Crystal record: Mn2Ni3Au3 (Pmmm)

This crystal was derived from Mn2Pd3Cu3 (Pmmm) by replacing Cu by Au, then replacing Pd by Ni.

How was it computed?
The DFT code relaxed the cell in PBEsol, with the DFT code's soft PAW datasets, plane waves to 420 eV, Gaussian smearing of 0.1 eV. A copy was also relaxed with the hybrid HSE06, the machine-learned potential MACE-MPA-0 and r2SCAN.

Computing times, on virtual CPUs of a shared AMD EPYC server
Method | k-points | One run
PBEsol | 9×9×5 | 1.7 min on 1 CPU
r2SCAN | 9×9×5 | 92 s on 1 CPU
HSE06 | 7×7×4 | 2.1 min on 8 CPUs
HISS | 7×7×4 | 2 min on 8 CPUs
MACE-MPA-0 | n/a | under 1 s on 1 CPU
One run is the wall time to compute the 8-atom cell from scratch, at fixed geometry with those k-points, plus any analysis of its bands, orbitals and charges, which differs between methods.

The formation energy's elemental references include antiferromagnetic fcc Mn. HSE06 tends to make a metal's bands too wide and its moments too large, so a GGA is often nearer to measurement. The density of states is a broadened average over interpolated bands, and can be 20% or more from the value at the Fermi level itself. Bulk Mn2Ni3Au3 was computed with parallel spins. At its relaxed geometry under PBEsol, one antiparallel start ends about 30 meV per magnetic atom higher, and no other order was tried.

Where are the atoms?
The crystal is orthorhombic (Pmmm). Its primitive cell in POSCAR format:
Mn2Ni3Au3
1.0
3.8366 0 0
0 3.787 0
0 0 7.4543
Mn Au Ni
2 3 3
Direct
0 0 0.231
0 0 0.769
0 0.5 0.5
0.5 0.5 0.2374
0.5 0.5 0.7626
0.5 0 0
0.5 0 0.5
0 0.5 0

What is known of its stability?
At 0 K, PBEsol finds no imaginary vibration at the zone centre.

What does the calculation predict?
Formation energy (eV/atom): PBEsol gives −0.040, MACE-MPA-0 gives −0.049, r2SCAN gives −0.179
Spin moment per atom (μB): PBEsol gives 1.15, HSE06 gives 1.49, r2SCAN gives 1.23
Volume per atom (Å³): PBEsol gives 13.54, MACE-MPA-0 gives 14.40, r2SCAN gives 13.98
Bulk modulus (GPa): PBEsol gives 184, MACE-MPA-0 gives 150, r2SCAN gives 165
Density of states at E_F (states/eV per atom): PBEsol gives 0.30, HSE06 gives 0.24, r2SCAN gives 0.51
Shear modulus (GPa): PBEsol gives 71, MACE-MPA-0 gives 62, r2SCAN gives 65

It has no band gap in PBEsol. It has none in HSE06 or HISS either.